Relaxed structures: ScRh3

Films of ScRh3 with (311) faces were cut to different thicknesses. Each has the bulk's composition, and bare surfaces. The in-plane lattice was held at the bulk's, and all atoms relaxed.

ScRh3 (Pm-3m), relaxed in r2SCAN+rVV10:
{"group": "Pm-3m", "cell": {"a": 3.882}, "sites": [["Rh", "3c", 0, 0.5, 0.5], ["Sc", "1a", 0, 0, 0]]}

The (311) surface of ScRh3 (Pm-3m), 3.5 Å film, relaxed in r2SCAN:
12
Lattice="9.5424 0 0 -1.5904 5.2747 0 0 0 15.3343" pbc="T T F"
Sc 1.63 3.369 6.477
Rh 2.172 0.655 6.572
Rh 7.21 0.679 6.706
Rh 6.384 3.42 6.706
Rh 0 1.439 7.667
Sc 4.771 1.439 7.667
Rh -0.795 4.076 7.667
Rh 3.976 4.076 7.667
Rh 2.332 2.198 8.629
Rh 1.568 4.732 8.629
Rh 7.37 2.222 8.762
Sc 6.322 4.783 8.858

The (311) surface of ScRh3 (Pm-3m), 3.5 Å film, relaxed in PBEsol:
12
Lattice="9.4819 0 0 -1.5803 5.2413 0 0 0 15.3343" pbc="T T F"
Sc 1.632 3.351 6.457
Rh 2.172 0.655 6.581
Rh 7.179 0.671 6.714
Rh 6.353 3.409 6.714
Rh 0 1.429 7.667
Sc 4.741 1.429 7.667
Rh -0.79 4.05 7.667
Rh 3.951 4.05 7.667
Rh 2.303 2.188 8.621
Rh 1.548 4.691 8.621
Rh 7.31 2.204 8.753
Sc 6.27 4.749 8.877

The (311) surface of ScRh3 (Pm-3m), 3.5 Å film, relaxed in r2SCAN+rVV10:
12
Lattice="9.5095 0 0 -1.5849 5.2566 0 0 0 15.3343" pbc="T T F"
Sc 1.632 3.359 6.468
Rh 2.173 0.655 6.57
Rh 7.193 0.678 6.702
Rh 6.369 3.411 6.702
Rh 0 1.434 7.667
Sc 4.755 1.434 7.667
Rh -0.792 4.062 7.667
Rh 3.962 4.062 7.667
Rh 2.316 2.189 8.632
Rh 1.555 4.713 8.632
Rh 7.337 2.212 8.765
Sc 6.293 4.765 8.867

The (311) surface of ScRh3 (Pm-3m), 4.7 Å film, relaxed in r2SCAN:
16
Lattice="9.5424 0 0 -1.5904 5.2747 0 0 0 16.5014" pbc="T T F"
Rh 7.027 0.666 6.458
Rh 6.224 3.329 6.458
Sc 1.724 3.397 6.929
Rh 2.149 0.648 7.137
Rh -0.291 1.386 7.358
Sc 4.665 1.406 7.447
Rh -1.067 3.959 7.358
Rh 4.186 4.139 7.789
Rh 6.947 2.095 8.712
Rh 2.657 2.275 9.143
Rh 1.881 4.847 9.143
Sc 6.468 4.827 9.055
Rh 1.031 0.311 9.365
Sc -0.133 2.837 9.573
Rh 5.696 0.293 10.044
Rh 4.909 2.905 10.044

The (311) surface of ScRh3 (Pm-3m), 4.7 Å film, relaxed in PBEsol:
16
Lattice="9.4819 0 0 -1.5803 5.2413 0 0 0 16.5014" pbc="T T F"
Rh 7.001 0.668 6.473
Rh 6.203 3.313 6.473
Sc 1.707 3.373 6.897
Rh 2.132 0.643 7.13
Rh -0.288 1.39 7.388
Sc 4.631 1.396 7.434
Rh -1.051 3.924 7.388
Rh 4.162 4.114 7.787
Rh 6.9 2.08 8.714
Rh 2.632 2.271 9.114
Rh 1.868 4.804 9.114
Sc 6.432 4.798 9.068
Rh 1.029 0.31 9.371
Sc -0.126 2.821 9.604
Rh 5.642 0.285 10.028
Rh 4.859 2.881 10.028

The (311) surface of ScRh3 (Pm-3m), 4.7 Å film, relaxed in r2SCAN+rVV10:
16
Lattice="9.5095 0 0 -1.5849 5.2566 0 0 0 16.5014" pbc="T T F"
Rh 7.009 0.663 6.458
Rh 6.207 3.322 6.458
Sc 1.723 3.387 6.911
Rh 2.143 0.646 7.136
Rh -0.29 1.385 7.361
Sc 4.647 1.401 7.44
Rh -1.061 3.942 7.361
Rh 4.171 4.125 7.789
Rh 6.923 2.087 8.712
Rh 2.645 2.27 9.141
Rh 1.875 4.827 9.141
Sc 6.447 4.811 9.061
Rh 1.026 0.309 9.365
Sc -0.138 2.826 9.59
Rh 5.67 0.293 10.044
Rh 4.887 2.89 10.044

The (311) surface of ScRh3 (Pm-3m), 5.8 Å film, relaxed in r2SCAN:
20
Lattice="9.5424 0 0 -1.5904 5.2747 0 0 0 17.6686" pbc="T T F"
Rh 7.2 0.75 6.61
Sc 1.671 3.381 6.608
Rh 6.415 3.355 6.61
Rh 2.214 0.668 6.679
Sc 4.764 1.436 7.594
Rh 4.045 4.097 7.625
Rh -0.022 1.482 7.676
Rh -0.79 4.027 7.676
Rh 2.386 2.158 8.834
Rh 7.157 2.158 8.834
Rh 1.59 4.795 8.834
Sc 6.362 4.795 8.834
Rh 0.727 0.219 10.044
Rh 5.561 0.288 9.993
Rh 4.794 2.834 9.993
Sc 0.007 2.879 10.075
Rh 2.557 3.648 10.989
Sc 3.1 0.935 11.06
Rh 7.899 0.961 11.059
Rh 7.113 3.566 11.059

The (311) surface of ScRh3 (Pm-3m), 5.8 Å film, relaxed in PBEsol:
20
Lattice="9.4819 0 0 -1.5803 5.2413 0 0 0 17.6686" pbc="T T F"
Rh 7.164 0.744 6.622
Rh 6.382 3.34 6.622
Sc 1.679 3.365 6.596
Rh 2.191 0.66 6.704
Sc 4.727 1.425 7.576
Rh 4.022 4.072 7.646
Rh -0.027 1.483 7.682
Rh -0.783 3.991 7.682
Rh 2.37 2.144 8.834
Rh 7.111 2.144 8.834
Rh 1.58 4.765 8.834
Sc 6.321 4.765 8.834
Rh 0.719 0.217 10.023
Rh 5.524 0.297 9.987
Rh 4.768 2.806 9.987
Sc 0.014 2.863 10.093
Rh 7.841 0.948 11.046
Rh 7.059 3.544 11.046
Rh 2.55 3.628 10.965
Sc 3.062 0.923 11.073

The (311) surface of ScRh3 (Pm-3m), 5.8 Å film, relaxed in r2SCAN+rVV10:
20
Lattice="9.5095 0 0 -1.5849 5.2566 0 0 0 17.6686" pbc="T T F"
Rh 7.184 0.748 6.61
Rh 6.4 3.348 6.61
Sc 1.674 3.372 6.599
Rh 2.208 0.666 6.681
Sc 4.746 1.431 7.585
Rh 4.031 4.083 7.628
Rh -0.022 1.478 7.681
Rh -0.786 4.013 7.681
Rh 2.377 2.15 8.834
Rh 7.132 2.15 8.834
Rh 1.585 4.779 8.834
Sc 6.34 4.779 8.834
Rh 0.724 0.218 10.041
Rh 5.541 0.288 9.988
Rh 4.777 2.823 9.988
Sc 0.009 2.87 10.084
Rh 2.547 3.635 10.988
Sc 3.08 0.929 11.069
Rh 7.864 0.953 11.058
Rh 7.08 3.553 11.058

The (311) surface of ScRh3 (Pm-3m), 7.0 Å film, relaxed in r2SCAN:
24
Lattice="9.5424 0 0 -1.5904 5.2747 0 0 0 18.8357" pbc="T T F"
Rh 7.191 0.742 6.647
Sc 1.654 3.376 6.643
Rh 6.402 3.356 6.647
Rh 2.258 0.681 6.671
Sc 4.749 1.432 7.543
Rh 4.058 4.101 7.634
Rh -0.027 1.432 7.659
Rh -0.821 4.067 7.659
Rh 2.425 2.173 8.838
Rh 7.147 2.155 8.849
Rh 1.631 4.804 8.838
Sc 6.348 4.791 8.933
Sc 0.013 2.881 9.903
Rh 0.805 0.243 9.987
Rh 5.527 0.225 9.998
Rh 4.73 2.868 9.998
Rh 7.979 0.966 11.176
Rh 2.303 3.572 11.202
Rh 7.183 3.606 11.176
Sc 3.203 0.966 11.293
Rh 0.761 1.656 12.189
Rh 5.694 1.717 12.165
Rh -0.041 4.316 12.189
Sc 4.707 4.296 12.193

The (311) surface of ScRh3 (Pm-3m), 7.0 Å film, relaxed in PBEsol:
24
Lattice="9.4819 0 0 -1.5803 5.2413 0 0 0 18.8357" pbc="T T F"
Sc 1.642 3.354 6.634
Rh 2.239 0.675 6.702
Rh 7.157 0.739 6.661
Rh 6.373 3.34 6.661
Sc 4.718 1.422 7.55
Rh 4.033 4.075 7.645
Rh -0.031 1.427 7.666
Rh -0.817 4.035 7.666
Rh 2.409 2.164 8.841
Rh 1.623 4.769 8.841
Rh 7.096 2.139 8.86
Sc 6.311 4.762 8.931
Sc 0.01 2.862 9.904
Rh 0.806 0.243 9.976
Rh 5.493 0.218 9.995
Rh 4.698 2.854 9.995
Rh 7.932 0.955 11.17
Rh 2.288 3.549 11.19
Rh 7.138 3.589 11.17
Sc 3.184 0.96 11.285
Rh 5.663 1.707 12.134
Rh 0.745 1.643 12.175
Rh -0.051 4.284 12.175
Sc 4.679 4.27 12.202

The (311) surface of ScRh3 (Pm-3m), 7.0 Å film, relaxed in r2SCAN+rVV10:
24
Lattice="9.5095 0 0 -1.5849 5.2566 0 0 0 18.8357" pbc="T T F"
Rh 7.173 0.74 6.647
Rh 6.387 3.348 6.647
Sc 1.656 3.367 6.635
Rh 2.252 0.679 6.675
Sc 4.733 1.427 7.545
Rh 4.046 4.087 7.639
Rh -0.026 1.428 7.663
Rh -0.817 4.052 7.663
Rh 2.415 2.166 8.84
Rh 1.625 4.787 8.84
Rh 7.121 2.147 8.851
Sc 6.328 4.775 8.932
Sc 0.012 2.871 9.904
Rh 0.803 0.242 9.985
Rh 5.509 0.224 9.996
Rh 4.715 2.859 9.996
Rh 7.951 0.961 11.173
Rh 2.294 3.559 11.197
Rh 7.157 3.594 11.173
Sc 3.192 0.962 11.291
Rh 0.751 1.649 12.189
Rh 5.672 1.71 12.161
Rh -0.047 4.298 12.189
Sc 4.683 4.279 12.201
